Relaxed structures: Na2Bi2S3Se

A uniaxial stress strained Na2Bi2S3Se along [010]. Positive strain is tensile. Indices refer to the conventional cell of the ordered crystal (Imm2). On the tetragonal axes of the simpler crystal in which S and Se aren't told apart, [010] is of the type <100>. The atoms and the rest of the lattice relaxed, so that the only stress is the imposed one.

Na2Bi2S3Se (Imm2), -1.2% uniaxial strain along [010], relaxed in PBE (VASP):
{"group": "Imm2", "cell": {"a": 5.725, "b": 5.736, "c": 11.98}, "sites": [["Bi", "2a", 0, 0, 0.4996], ["Bi", "2b", 0, 0.5, 0.7439], ["Na", "2a", 0, 0, 0.0019], ["Na", "2b", 0, 0.5, 0.2569], ["S", "2a", 0, 0, 0.2616], ["S", "2a", 0, 0, 0.7356], ["S", "2b", 0, 0.5, 0.5102], ["Se", "2b", 0, 0.5, 0.9904]]}

Na2Bi2S3Se (Imm2), -2.4% uniaxial strain along [010], relaxed in PBE (VASP):
{"group": "Imm2", "cell": {"a": 5.656, "b": 5.748, "c": 12.019}, "sites": [["Bi", "2a", 0, 0, 0.5005], ["Bi", "2b", 0, 0.5, 0.7433], ["Na", "2a", 0, 0, 0.0019], ["Na", "2b", 0, 0.5, 0.2577], ["S", "2a", 0, 0, 0.262], ["S", "2a", 0, 0, 0.735], ["S", "2b", 0, 0.5, 0.5104], ["Se", "2b", 0, 0.5, 0.9893]]}

Na2Bi2S3Se (Imm2), -3.6% uniaxial strain along [010], relaxed in PBE (VASP):
{"group": "Imm2", "cell": {"a": 5.586, "b": 5.758, "c": 12.08}, "sites": [["Bi", "2a", 0, 0, 0.5016], ["Bi", "2b", 0, 0.5, 0.7425], ["Na", "2a", 0, 0, 0.0025], ["Na", "2b", 0, 0.5, 0.2592], ["S", "2a", 0, 0, 0.2627], ["S", "2a", 0, 0, 0.7338], ["S", "2b", 0, 0.5, 0.5106], ["Se", "2b", 0, 0.5, 0.9871]]}

Na2Bi2S3Se (Imm2), -3.6% uniaxial strain along [010], other dimensions held, relaxed in PBE (VASP):
{"group": "Imm2", "cell": {"a": 5.586, "b": 5.725, "c": 11.948}, "sites": [["Bi", "2a", 0, 0, 0.5009], ["Bi", "2b", 0, 0.5, 0.7431], ["Na", "2a", 0, 0, 0.0004], ["Na", "2b", 0, 0.5, 0.258], ["S", "2a", 0, 0, 0.2614], ["S", "2a", 0, 0, 0.7364], ["S", "2b", 0, 0.5, 0.5094], ["Se", "2b", 0, 0.5, 0.9903]]}
